Relaxed structures: ScBiFe2O6

In ScBiFe2O6, one Fe atom in 8 (3-fold site) was replaced by Al or Ni. All runs used one cell of 40 atoms, in which the atoms and the lattice relaxed.

Al substituting for Fe (3-fold site) in ScBiFe2O6 (R3), 1 in 8, spin-polarized, relaxed in PBE (VASP):
{"group": "R3", "cell": {"a": 10.797, "c": 14.044}, "sites": [["Al", "3a", 0, 0, 0.287], ["Bi", "3a", 0, 0, 0.5074], ["Bi", "9b", 0.164, 0.3358, 0.8369], ["Fe", "3a", 0, 0, 0.7741], ["Fe", "9b", 0.0009, 0.5044, 0.2805], ["Fe", "9b", 0.1652, 0.8287, 0.1093], ["O", "9b", 0.0195, 0.8474, 0.7108], ["O", "9b", 0.0233, 0.3506, 0.7151], ["O", "9b", 0.0373, 0.1673, 0.223], ["O", "9b", 0.0494, 0.6812, 0.2151], ["O", "9b", 0.1257, 0.4504, 0.216], ["O", "9b", 0.1511, 0.6726, 0.7149], ["O", "9b", 0.1522, 0.1402, 0.3799], ["O", "9b", 0.1586, 0.0418, 0.8832], ["Sc", "3a", 0, 0, 0.9896], ["Sc", "9b", 0.0022, 0.4975, 0.9907]]}

Ni substituting for Fe (3-fold site) in ScBiFe2O6 (R3), 1 in 8, spin-polarized, relaxed in PBE (VASP):
{"group": "R3", "cell": {"a": 10.819, "c": 13.984}, "sites": [["Bi", "3a", 0, 0, 0.4993], ["Bi", "9b", 0.1672, 0.3347, 0.8386], ["Fe", "3a", 0, 0, 0.7763], ["Fe", "9b", 0.0012, 0.5005, 0.2818], ["Fe", "9b", 0.0026, 0.5011, 0.7777], ["Ni", "3a", 0, 0, 0.2813], ["O", "9b", 0.0206, 0.3465, 0.7155], ["O", "9b", 0.0212, 0.8473, 0.7149], ["O", "9b", 0.0477, 0.6753, 0.2163], ["O", "9b", 0.0493, 0.1806, 0.2141], ["O", "9b", 0.1314, 0.4551, 0.2175], ["O", "9b", 0.1522, 0.6742, 0.7142], ["O", "9b", 0.1575, 0.0364, 0.8846], ["O", "9b", 0.1655, 0.1451, 0.3787], ["Sc", "3a", 0, 0, 0.9916], ["Sc", "9b", 0.001, 0.5011, 0.9913]]}
